Relaxed structures: Cu2O

In Cu2O, every O atom was replaced by S or Se. Each began in the structure of Cu2O, and the atoms and the lattice relaxed within its symmetry.

Cu2S (Pn-3m), unstable to distortion according to a learned potential, relaxed in LDA (VASP):
{"group": "Pn-3m", "origin": 2, "cell": {"a": 4.826}, "sites": [["Cu", "4c", 0, 0, 0.5], ["S", "2a", 0.25, 0.25, 0.25]]}

Cu2Se (Pn-3m), unstable to distortion according to a learned potential, relaxed in LDA (VASP):
{"group": "Pn-3m", "origin": 2, "cell": {"a": 5.093}, "sites": [["Cu", "4c", 0, 0, 0.5], ["Se", "2a", 0.25, 0.25, 0.25]]}
